Relaxed structures: RbTaO3

A uniaxial stress strained RbTaO3 along [010]. Positive strain is tensile. The atoms and the rest of the lattice relaxed, so that the only stress is the imposed one.

RbTaO3 (C2/m), +1.2% uniaxial strain along [010], relaxed in PBEsol (VASP):
{"group": "C2/m", "cell": {"a": 9.57, "b": 8.617, "c": 8.094, "beta": 95.13}, "sites": [["O", "4i", 0.1234, 0, 0.9473], ["O", "4i", 0.166, 0.5, 0.5886], ["O", "8j", 0.1137, 0.3401, 0.8985], ["O", "8j", 0.1196, 0.1661, 0.2134], ["Rb", "4h", 0, 0.2382, 0.5], ["Rb", "4i", 0.1585, 0.5, 0.236], ["Ta", "4g", 0, 0.1883, 0], ["Ta", "4i", 0.2393, 0.5, 0.8044]]}

RbTaO3 (C2/m), +2.4% uniaxial strain along [010], relaxed in PBEsol (VASP):
{"group": "C2/m", "cell": {"a": 9.533, "b": 8.72, "c": 8.067, "beta": 95.17}, "sites": [["O", "4i", 0.1235, 0, 0.9467], ["O", "4i", 0.1643, 0.5, 0.5895], ["O", "8j", 0.1134, 0.3398, 0.8993], ["O", "8j", 0.1198, 0.1644, 0.2137], ["Rb", "4h", 0, 0.2389, 0.5], ["Rb", "4i", 0.1565, 0.5, 0.2361], ["Ta", "4g", 0, 0.1877, 0], ["Ta", "4i", 0.2387, 0.5, 0.8057]]}

RbTaO3 (C2/m), +3.6% uniaxial strain along [010], relaxed in PBEsol (VASP):
{"group": "C2/m", "cell": {"a": 9.496, "b": 8.822, "c": 8.041, "beta": 95.2}, "sites": [["O", "4i", 0.1236, 0, 0.9463], ["O", "4i", 0.1627, 0.5, 0.5905], ["O", "8j", 0.1131, 0.3394, 0.9], ["O", "8j", 0.1199, 0.1627, 0.214], ["Rb", "4h", 0, 0.2398, 0.5], ["Rb", "4i", 0.1549, 0.5, 0.2364], ["Ta", "4g", 0, 0.1872, 0], ["Ta", "4i", 0.2382, 0.5, 0.8071]]}

RbTaO3 (C2/m), +3.6% uniaxial strain along [010], other dimensions held, relaxed in PBEsol (VASP):
{"group": "C2/m", "cell": {"a": 9.609, "b": 8.822, "c": 8.121, "beta": 95.09}, "sites": [["O", "4i", 0.1224, 0, 0.9461], ["O", "4i", 0.1644, 0.5, 0.5952], ["O", "8j", 0.1133, 0.3395, 0.9014], ["O", "8j", 0.12, 0.1626, 0.2112], ["Rb", "4h", 0, 0.2414, 0.5], ["Rb", "4i", 0.1555, 0.5, 0.2345], ["Ta", "4g", 0, 0.1875, 0], ["Ta", "4i", 0.2389, 0.5, 0.8097]]}
